Sn3Ge5Si4C4 (Cm)

Sn3Ge5Si4C4 was built from Ge2SiC (Pmn21; itself made from C by substitution) by replacing 37.5% of the Ge by Sn in an ordered pattern.

VASP relaxed the cell in r2SCAN, with PBE PAW potentials (C, Si, Ge_d, Sn_d), a 520 eV cutoff, Gaussian smearing of 0.1 eV. A copy was also relaxed with PBEsol (GPAW) and the machine-learned potential PET-OMat-S.

Computing times, on virtual CPUs of a shared Intel Xeon server
Method | k-points | One run
r2SCAN (VASP) | 6×6×4 | not given
PBEsol (GPAW) | 6×6×4 | 2.2 min on 6 CPUs
LAK (VASP) | 6×6×4 | not given
PET-OMat-S | n/a | under 1 s on 1 CPU
One run is the wall time to compute the 16-atom cell from scratch, at fixed geometry with those k-points, plus any analysis of its bands, orbitals and charges, which differs between methods.

The formation energy's elemental references include diamond-cubic C. The density of states is a broadened average over interpolated bands, and can be 20% or more from the value at the Fermi level itself.

The crystal is monoclinic (Cm). Its primitive cell in extended XYZ format, in Å:
16
Lattice="3.1059 -0.0103 4.981 -3.1059 -0.0103 4.981 0 -8.5679 0.0171" pbc="T T T"
C 1.553 -0.609 3.741
C -1.553 -0.674 3.764
C 0.003 -8.007 6.265
C -0.003 -7.997 1.284
Si -0.011 -0.618 9.787
Si 0.011 -0.607 4.806
Si -1.553 -8.014 7.307
Si 1.553 -8.031 7.335
Sn -0.014 -5.708 5.624
Sn 0.014 -5.697 0.643
Sn 1.553 -2.854 2.998
Ge 1.553 -5.718 3.259
Ge -1.553 -5.714 3.207
Ge -1.553 -2.731 3.232
Ge 0.237 -2.859 5.8
Ge -0.237 -2.849 0.819

Property | r2SCAN | PBEsol | PET-OMat-S
Formation energy (eV/atom) | 0.244 | 0.200 | 0.219
Volume per atom (Å³) | 16.57 | 16.43 | 17.14
Density of states within 0.4 eV of E_F (states/eV per atom) | 0.27 | 0.29 | n/a

It has no band gap in r2SCAN.

At 0 K, PET-OMat-S finds it unstable, with imaginary vibration at the zone centre (down to 65i cm⁻¹). In r2SCAN it is unstable against its elements.